Computed properties of CaCdSe2 (R-3m)

CaCdSe2 was derived from CaMgSe2 (R-3m) by replacing Mg by Cd.

How was it computed?
We optimised the atoms and lattice with plane-wave r2SCAN in VASP, keeping the symmetry. We then ran the hybrid HSE06 (VASP) on the result.

Computing times, on virtual CPUs of a shared Intel Xeon server
Method | k-points | One run
r2SCAN (VASP) | 8×8×8 | not given
GLLB-SC (GPAW) | 8×8×8 | 3.8 min on 2 CPUs
PBE0 (VASP) | 4×4×4 | not given
HSE06 (VASP) | 4×4×4 | not given
One run is the wall time to compute the 4-atom cell from scratch, at fixed geometry with those k-points, plus any analysis of its bands, orbitals and charges, which differs between methods.

A mobility here is the drift mobility that phonons alone allow, with no impurities, defects or alloy disorder; a Hall mobility can be 0.6 to 2 times that. It is from the Boltzmann equation at the r2SCAN geometry, with bands fitted to a separate HSE06 run and spin–orbit coupling added. The phonons and couplings are PBEsol's, as the program for them takes no meta-GGA. The phonons are adjusted to match the speeds of sound and zone-centre vibrations of r2SCAN (VASP), and PBEsol's permittivity is lowered by a rule tuned to measured ones. In tests with r2SCAN the mobility was 0.7 to 1.2 times the highest measured one for the purest crystals (Si, Ge, GaAs and InP). Across 33 crystals this ratio was typically 1.3, as it was with PBEsol, and between 0.8 and 5 in four cases out of five. A change of under about 10% can be numerical.

Where are the atoms?
data_CaCdSe2
_symmetry_space_group_name_H-M 'R-3m'
_symmetry_Int_Tables_number 166
_cell_length_a 4.139
_cell_length_b 4.139
_cell_length_c 19.932
_cell_angle_alpha 90
_cell_angle_beta 90
_cell_angle_gamma 120
loop_
_atom_site_label
_atom_site_fract_x
_atom_site_fract_y
_atom_site_fract_z
Cd1 0 0 0.5
Ca1 0 0 0
Se1 0 0 0.2461

What does the calculation predict?
Method | Band gap (eV) | Formation energy (eV/atom) | Volume per atom (Å³) | Electron mobility at 300 K (mean over directions), in cm²/(V s)
r2SCAN | 2.21 | −1.459 | 24.64 | 278
HSE06 | 2.53 | n/a | n/a | n/a

In r2SCAN the gap is indirect; the valence edge is mainly Se p; the conduction edge is mainly Cd s and Se s. LDA in the program GPAW disagrees on the band gap, giving 1.31 eV. All-electron PBEsol in the program FLEUR disagrees on the band gap, giving 1.44 eV.

What is known of its stability?
At 0 K, r2SCAN finds no imaginary vibration at the zone centre.